Trigonal Sn3PtSe8 from first principles

Sn3PtSe8 was modelled from Sn3PtS8 (R-3m; itself made from SnS2 by substitution) by replacing S by Se.

Method
The geometry is from PBEsol (VASP, 450 eV cutoff) under symmetry constraints. Single-point runs followed with the hybrid HSE06@PBE (GPAW) and r2SCAN (VASP). Values from the machine-learned potential PET-OMat-S follow a separate relaxation.

Computing times, on virtual CPUs of a shared server
Method | k-points | One run
PBEsol (VASP) | 4×4×4 | not given
r2SCAN (VASP) | 4×4×4 | not given
HSE06@PBE (GPAW) | 3×3×3 | 3.6 min on 4 CPUs
PET-OMat-S | n/a | under 1 s on 1 CPU
One run is the wall time to compute the 12-atom cell from scratch, at fixed geometry with those k-points, plus any analysis of its bands, orbitals and charges, which differs between methods.

Spin-orbit coupling is left out of the properties listed below, though the crystal holds Pt.

Structure
The crystal is trigonal (R-3m). Its primitive cell in fractional coordinates:
a, b, c = 7.548, 7.548, 7.548 Å; α, β, γ = 60.71°, 60.71°, 60.71°
Se 0.7538 0.7538 0.7538
Se 0.7341 0.2627 0.7341
Se 0.7341 0.7341 0.2627
Se 0.2627 0.7341 0.7341
Se 0.2462 0.2462 0.2462
Se 0.2659 0.7373 0.2659
Se 0.2659 0.2659 0.7373
Se 0.7373 0.2659 0.2659
Sn 0.5 0 0.5
Sn 0.5 0.5 0
Sn 0 0.5 0.5
Pt 0.5 0.5 0.5

Sn has 6 Se at 2.70 to 2.72 Å; Pt has 6 Se at 2.51 Å.

Stability
At 0 K, PET-OMat-S finds no imaginary vibration at the zone centre.

Properties
Band gap (eV): PBEsol gives 0.29, HSE06@PBE gives 0.82, r2SCAN gives 0.57
Formation energy (eV/atom): PBEsol gives −0.366, PET-OMat-S gives −0.373
Volume per atom (Å³): PBEsol gives 25.75, PET-OMat-S gives 27.19
Bulk modulus (GPa): PET-OMat-S gives 31

The PBEsol gap is so narrow that the bands may be crossed or inverted.